Computed properties of La4CoBi2 (I4/mmm)

The starting structure is a calculated one from the Open Quantum Materials Database.

How was it computed?
r2SCAN: meta-GGA DFT (our DFT code), gave the structure
HSE06: hybrid DFT (our DFT code), relaxed for itself
PBEsol: plane-wave DFT (our DFT code), relaxed for itself
SevenNet-l3i5: machine-learned potential, relaxed for itself

Computing times, on virtual CPUs of a shared AMD EPYC server
Method | k-points | One run
r2SCAN (our DFT code) | 7×7×7 | 66 s on 1 CPU
r2SCAN (VASP) | 7×7×7 | not given
PBEsol (our DFT code) | 7×7×7 | 41 s on 1 CPU
r2SCAN (our DFT code, second run) | 7×7×7 | 39 s on 1 CPU
HSE06 (our DFT code) | 7×7×7 | 37 s on 12 CPUs
HSE12 (our DFT code) | 7×7×7 | 37 s on 12 CPUs
SevenNet-l3i5 | n/a | under 1 s on 1 CPU
PBEsol+DMFT (w2dynamics) | 8×8×8 | not given
One run is the wall time to compute the 7-atom cell from scratch, at fixed geometry with those k-points, plus any analysis of its bands, orbitals and charges, which differs between methods. DMFT's k-points and times are for primitive cells, which can have fewer atoms, and one run covers its bands and all the iterations of its loop.

The properties listed below are for a state with no moment on Co. HSE06 tends to make a metal's bands too wide and its moments too large, so a GGA is often nearer to measurement. The density of states is a broadened average over interpolated bands, and can be 20% or more from the value at the Fermi level itself.

Where are the atoms?
The crystal is tetragonal (I4/mmm). Its primitive cell in POSCAR format:
La4CoBi2
1.0
0 -4.9975 0
-4.9975 0 0
2.4987 -2.4987 -9.0198
Co La Bi
1 4 2
Direct
0 0 0
0.5 0 0
0 0.5 0
0.1694 0.8306 0.6613
0.8306 0.1694 0.3387
0.3566 0.6434 0.2868
0.6434 0.3566 0.7132

What does the calculation predict?
Property | Method and value
Formation energy (eV/atom) | r2SCAN gives −0.794, HSE06 gives −0.727, PBEsol gives −0.681, SevenNet-l3i5 gives −0.687
Volume per atom (Å³) | r2SCAN gives 32.18, HSE06 gives 31.89, PBEsol gives 30.86, SevenNet-l3i5 gives 33.64
Bulk modulus (GPa) | PBEsol gives 55, SevenNet-l3i5 gives 51
Density of states at E_F (states/eV per atom) | r2SCAN gives 0.75, HSE06 gives 0.65, PBEsol gives 0.86
Shear modulus (GPa) | PBEsol gives 26, SevenNet-l3i5 gives 9
Debye temperature from elasticity (K) | PBEsol gives 192, SevenNet-l3i5 gives 119
Highest phonon at Γ (cm⁻¹) | PBEsol gives 138, SevenNet-l3i5 gives 140

It has no band gap in r2SCAN. It has none in HSE06 or HSE12 either. Dynamical mean-field theory (PBEsol+DMFT in w2dynamics; U = 7.3 eV and J = 0.88 eV on Co d; no 4f states) describes the paramagnet at 600 K. Such results depend on U and J. The paramagnet is a Fermi liquid. It has a mass enhancement of 1.0 and no large unscreened d moment.

What is known of its stability?
At 0 K, PBEsol finds no imaginary vibration at the zone centre.